Relaxed structures from a DFT study of a vacancy on O's site in ZnO (P63mc)

They can include metastable forms, forms that only their symmetry keeps from distorting, and reference structures, such as a clean host or a free molecule. Many lattices were held, and may come from another functional.

A supercell with the defect (35 O and 36 Zn atoms, charge +2), relaxed in r2SCAN:
71
Lattice="9.7223 0 0 4.8612 8.4198 0 0 0 10.4402" pbc="T T T"
O 3.227 1.886 1.961
O 6.49 1.886 1.961
O 4.858 4.676 1.971
O 8.09 4.658 1.961
O 11.348 4.659 1.961
O 6.459 7.484 1.961
O 9.72 7.483 1.982
O 12.98 7.485 1.961
Zn 4.858 0.942 2.588
Zn 3.257 3.751 2.623
Zn 6.458 3.752 2.622
Zn 4.857 6.524 2.622
Zn 8.091 6.542 2.588
Zn 11.347 6.543 2.588
Zn 1.945 0.744 2.765
Zn 7.771 0.745 2.765
Zn 9.718 4.119 2.765
O 1.62 0.94 4.624
O 4.865 0.94 4.561
O 8.11 0.941 4.624
O 3.243 3.744 4.586
O 6.486 3.744 4.585
O 9.726 3.739 4.624
O 4.864 6.553 4.585
O 8.104 6.55 4.561
O 11.347 6.55 4.561
Zn 4.865 4.681 5.224
Zn 9.727 7.487 5.213
Zn 3.278 1.897 5.251
Zn 6.453 1.897 5.25
Zn 9.727 1.873 5.272
Zn 8.07 4.697 5.25
Zn 11.383 4.698 5.251
Zn 6.483 7.447 5.251
Zn 12.971 7.448 5.251
O 3.252 1.875 7.207
O 6.464 1.875 7.207
O 4.858 4.676 7.193
O 8.086 4.684 7.207
O 11.352 4.685 7.207
O 6.48 7.466 7.207
O 9.719 7.482 7.186
O 12.959 7.466 7.207
O 9.719 1.868 7.262
Zn 1.662 0.906 7.781
Zn 4.857 0.92 7.84
Zn 8.053 0.906 7.781
Zn 3.249 3.746 7.834
Zn 6.465 3.747 7.834
Zn 9.718 3.79 7.781
Zn 4.857 6.531 7.835
Zn 8.11 6.552 7.84
Zn 11.327 6.552 7.84
O 1.639 0.928 9.807
O 4.863 0.934 9.819
O 8.088 0.929 9.807
O 3.244 3.745 9.811
O 6.482 3.745 9.811
O 9.724 3.763 9.806
O 4.863 6.549 9.811
O 8.108 6.552 9.819
O 11.341 6.553 9.819
Zn 9.726 1.874 9.958
Zn 3.255 1.885 10.407
Zn 6.474 1.885 10.407
Zn 4.864 4.68 10.429
Zn 8.09 4.684 10.408
Zn 11.361 4.685 10.407
Zn 6.481 7.471 10.407
Zn 9.725 7.487 10.432
Zn 12.97 7.472 10.408

A supercell with the defect (95 O and 96 Zn atoms, charge +2), relaxed in r2SCAN:
191
Lattice="12.9631 0 0 6.4815 11.2264 0 0 0 15.6603" pbc="T T T"
O 3.247 1.887 1.964
O 6.481 1.891 1.954
O 9.715 1.887 1.965
O 4.857 4.675 1.968
O 8.103 4.676 1.968
O 11.323 4.676 1.965
O 14.6 4.676 1.964
O 6.481 7.487 1.968
O 9.704 7.474 1.954
O 12.963 7.473 1.977
O 16.221 7.474 1.954
O 8.091 10.275 1.964
O 11.333 10.296 1.977
O 14.593 10.296 1.977
O 17.834 10.277 1.964
Zn 4.91 0.939 2.601
Zn 8.051 0.939 2.602
Zn 3.262 3.755 2.631
Zn 6.48 3.757 2.603
Zn 9.697 3.755 2.631
Zn 4.874 6.54 2.603
Zn 8.088 6.541 2.603
Zn 11.314 6.591 2.601
Zn 14.611 6.59 2.601
Zn 6.48 9.328 2.631
Zn 9.744 9.31 2.602
Zn 16.181 9.31 2.602
Zn 12.962 9.355 2.598
Zn 1.985 0.723 2.758
Zn 10.976 0.724 2.759
Zn 12.961 4.165 2.759
O 1.62 0.936 4.609
O 4.85 0.941 4.575
O 8.114 0.94 4.575
O 11.343 0.936 4.61
O 3.235 3.74 4.598
O 6.482 3.74 4.579
O 9.728 3.74 4.598
O 12.963 3.743 4.61
O 11.346 6.538 4.575
O 14.582 6.538 4.575
O 4.859 6.551 4.579
O 8.105 6.551 4.579
O 6.482 9.363 4.598
O 9.713 9.364 4.576
O 12.964 9.356 4.574
O 16.214 9.364 4.575
Zn 6.482 1.872 5.22
Zn 12.964 1.872 5.249
Zn 4.871 4.684 5.222
Zn 8.094 4.684 5.222
Zn 6.482 7.475 5.222
Zn 9.723 7.485 5.221
Zn 12.964 7.488 5.217
Zn 16.205 7.485 5.22
Zn 11.346 10.29 5.217
Zn 14.582 10.29 5.217
Zn 3.267 1.891 5.276
Zn 9.697 1.891 5.276
Zn 11.314 4.692 5.276
Zn 14.613 4.692 5.276
Zn 8.099 10.26 5.276
Zn 17.828 10.26 5.276
O 3.234 1.868 7.231
O 6.481 1.868 7.191
O 9.727 1.868 7.231
O 12.962 1.871 7.209
O 4.859 4.677 7.194
O 8.102 4.677 7.194
O 11.347 4.674 7.231
O 14.578 4.674 7.231
O 6.481 7.485 7.194
O 9.724 7.485 7.191
O 12.962 7.483 7.189
O 16.201 7.485 7.191
O 8.101 10.297 7.231
O 11.341 10.29 7.189
O 14.583 10.291 7.189
O 17.824 10.297 7.231
Zn 4.869 0.927 7.838
Zn 8.092 0.927 7.839
Zn 3.25 3.748 7.85
Zn 6.481 3.74 7.827
Zn 9.711 3.747 7.85
Zn 4.859 6.549 7.827
Zn 8.102 6.549 7.827
Zn 11.344 6.559 7.839
Zn 14.58 6.559 7.839
Zn 9.732 9.351 7.839
Zn 12.962 9.355 7.825
Zn 16.192 9.351 7.84
Zn 1.614 0.938 7.874
Zn 11.347 0.938 7.874
Zn 12.962 3.735 7.874
Zn 6.48 9.343 7.85
O 4.866 0.932 9.812
O 8.099 0.932 9.812
O 3.245 3.745 9.82
O 6.482 3.741 9.803
O 9.719 3.745 9.82
O 4.86 6.55 9.803
O 8.104 6.55 9.803
O 11.345 6.554 9.812
O 14.582 6.554 9.812
O 6.482 9.351 9.821
O 9.728 9.354 9.813
O 12.964 9.355 9.802
O 16.2 9.355 9.813
O 1.613 0.941 9.854
O 11.352 0.941 9.854
O 12.964 3.733 9.854
Zn 3.257 1.875 10.432
Zn 6.483 1.874 10.436
Zn 9.709 1.875 10.433
Zn 4.87 4.683 10.433
Zn 8.095 4.683 10.434
Zn 11.333 4.689 10.433
Zn 14.595 4.689 10.433
Zn 6.482 7.475 10.434
Zn 9.721 7.483 10.437
Zn 12.964 7.491 10.44
Zn 16.207 7.483 10.437
Zn 8.107 10.277 10.433
Zn 11.349 10.288 10.439
Zn 14.579 10.288 10.439
Zn 17.822 10.277 10.433
Zn 12.964 1.872 10.497
O 3.259 1.878 12.42
O 6.481 1.875 12.418
O 9.703 1.878 12.42
O 4.865 4.68 12.413
O 8.097 4.68 12.414
O 11.326 4.689 12.42
O 14.599 4.689 12.42
O 6.481 7.478 12.414
O 9.718 7.481 12.418
O 12.962 7.486 12.422
O 16.207 7.481 12.418
O 8.104 10.27 12.42
O 11.344 10.289 12.421
O 14.581 10.289 12.421
O 17.822 10.27 12.42
O 12.963 1.87 12.527
Zn 1.68 0.9 12.988
Zn 4.875 0.929 13.039
Zn 8.087 0.93 13.039
Zn 11.283 0.901 12.988
Zn 3.255 3.749 13.035
Zn 6.481 3.745 13.036
Zn 9.707 3.75 13.036
Zn 12.963 3.81 12.988
Zn 4.864 6.546 13.036
Zn 8.098 6.546 13.036
Zn 11.339 6.563 13.04
Zn 14.586 6.563 13.04
Zn 6.481 9.337 13.036
Zn 9.734 9.344 13.039
Zn 16.192 9.344 13.039
Zn 12.963 9.355 13.046
O 1.643 0.923 15.029
O 4.863 0.932 15.027
O 8.101 0.932 15.027
O 11.321 0.923 15.029
O 3.242 3.743 15.024
O 6.482 3.746 15.02
O 9.722 3.743 15.025
O 12.963 3.768 15.03
O 4.864 6.548 15.02
O 8.1 6.548 15.02
O 11.346 6.552 15.028
O 14.582 6.552 15.027
O 6.482 9.354 15.025
O 9.728 9.356 15.027
O 12.964 9.356 15.033
O 16.2 9.356 15.027
Zn 12.964 1.871 15.126
Zn 3.263 1.882 15.63
Zn 6.482 1.879 15.626
Zn 9.702 1.883 15.63
Zn 4.868 4.682 15.643
Zn 8.096 4.682 15.644
Zn 11.323 4.691 15.63
Zn 14.604 4.691 15.63
Zn 6.482 7.477 15.644
Zn 9.717 7.481 15.626
Zn 12.964 7.488 15.647
Zn 16.211 7.481 15.626
Zn 8.104 10.267 15.63
Zn 11.347 10.29 15.647
Zn 14.581 10.29 15.647
Zn 17.824 10.267 15.63

A supercell with the defect (35 O and 36 Zn atoms, charge +2), relaxed in HSE06 with r2SCAN's correction to the forces for the k-mesh:
71
Lattice="9.7644 0 0 4.8822 8.4562 0 0 0 10.4873" pbc="T T T"
O 3.24 1.891 1.974
O 6.52 1.89 1.974
O 4.88 4.697 1.983
O 8.13 4.679 1.974
O 11.394 4.68 1.974
O 6.49 7.52 1.974
O 9.762 7.515 1.991
O 13.033 7.52 1.974
Zn 4.879 0.946 2.599
Zn 3.27 3.768 2.633
Zn 6.488 3.767 2.633
Zn 4.879 6.554 2.634
Zn 8.127 6.571 2.598
Zn 11.396 6.571 2.599
Zn 1.967 0.74 2.785
Zn 7.793 0.74 2.784
Zn 9.762 4.151 2.785
O 1.626 0.943 4.644
O 4.885 0.943 4.581
O 8.143 0.943 4.644
O 3.256 3.759 4.606
O 6.512 3.759 4.606
O 9.767 3.755 4.644
O 4.884 6.579 4.607
O 8.138 6.578 4.58
O 11.395 6.578 4.581
Zn 4.885 4.7 5.249
Zn 9.767 7.518 5.237
Zn 3.292 1.905 5.274
Zn 6.479 1.906 5.274
Zn 9.767 1.881 5.295
Zn 8.102 4.717 5.274
Zn 11.433 4.717 5.274
Zn 6.509 7.477 5.274
Zn 13.026 7.477 5.275
O 3.268 1.884 7.239
O 6.493 1.884 7.24
O 4.88 4.697 7.227
O 8.122 4.706 7.239
O 11.403 4.706 7.239
O 6.51 7.499 7.239
O 9.762 7.515 7.22
O 13.016 7.5 7.24
O 9.763 1.878 7.298
Zn 1.673 0.91 7.813
Zn 8.086 0.91 7.814
Zn 9.762 3.812 7.813
Zn 4.88 0.925 7.875
Zn 3.265 3.764 7.871
Zn 6.495 3.764 7.871
Zn 4.88 6.561 7.871
Zn 8.145 6.581 7.875
Zn 11.378 6.582 7.875
O 1.644 0.933 9.847
O 8.125 0.934 9.847
O 9.766 3.777 9.846
O 4.884 0.938 9.865
O 3.256 3.76 9.858
O 6.51 3.76 9.858
O 4.883 6.578 9.858
O 8.14 6.58 9.865
O 11.391 6.58 9.865
Zn 9.768 1.883 9.968
Zn 3.267 1.891 10.454
Zn 6.503 1.891 10.454
Zn 4.884 4.7 10.477
Zn 8.125 4.703 10.455
Zn 11.407 4.704 10.454
Zn 6.507 7.506 10.455
Zn 9.766 7.519 10.476
Zn 13.025 7.507 10.454

A supercell with the defect (35 O and 36 Zn atoms, charge +2), relaxed in PBEsol with r2SCAN's correction to the forces for the k-mesh:
71
Lattice="9.708 0 0 4.854 8.4074 0 0 0 10.449" pbc="T T T"
O 3.224 1.884 1.959
O 6.478 1.884 1.959
O 4.85 4.668 1.97
O 8.075 4.652 1.959
O 11.334 4.652 1.959
O 6.449 7.469 1.959
O 9.705 7.471 1.979
O 12.961 7.47 1.959
Zn 4.85 0.939 2.594
Zn 3.251 3.745 2.628
Zn 6.447 3.745 2.628
Zn 4.85 6.513 2.628
Zn 8.079 6.532 2.594
Zn 11.329 6.532 2.594
Zn 1.954 0.734 2.771
Zn 7.746 0.735 2.771
Zn 9.704 4.127 2.772
O 1.618 0.938 4.627
O 4.857 0.938 4.565
O 8.095 0.938 4.627
O 3.238 3.738 4.589
O 6.476 3.739 4.589
O 9.711 3.737 4.628
O 4.858 6.543 4.589
O 8.092 6.541 4.565
O 11.331 6.541 4.565
Zn 4.858 4.674 5.231
Zn 9.712 7.477 5.219
Zn 3.273 1.894 5.257
Zn 6.444 1.894 5.258
Zn 9.712 1.871 5.268
Zn 8.059 4.691 5.258
Zn 11.366 4.691 5.258
Zn 6.473 7.437 5.258
Zn 12.952 7.437 5.258
O 3.246 1.872 7.213
O 6.455 1.872 7.214
O 4.85 4.668 7.197
O 8.074 4.677 7.213
O 11.335 4.677 7.213
O 6.47 7.456 7.213
O 9.705 7.471 7.19
O 12.94 7.456 7.214
O 9.704 1.866 7.257
Zn 1.656 0.906 7.791
Zn 4.849 0.917 7.847
Zn 8.044 0.907 7.793
Zn 3.244 3.74 7.842
Zn 6.455 3.74 7.843
Zn 9.703 3.782 7.792
Zn 4.85 6.522 7.843
Zn 8.098 6.543 7.846
Zn 11.31 6.543 7.847
O 1.639 0.926 9.814
O 4.858 0.932 9.824
O 8.077 0.928 9.816
O 3.24 3.74 9.817
O 6.472 3.74 9.817
O 9.711 3.761 9.815
O 4.857 6.539 9.817
O 8.097 6.544 9.824
O 11.325 6.545 9.824
Zn 9.714 1.873 9.963
Zn 3.252 1.882 10.417
Zn 6.464 1.883 10.417
Zn 4.857 4.673 10.44
Zn 8.078 4.679 10.418
Zn 11.346 4.68 10.417
Zn 6.472 7.459 10.417
Zn 9.712 7.477 10.441
Zn 12.952 7.461 10.417
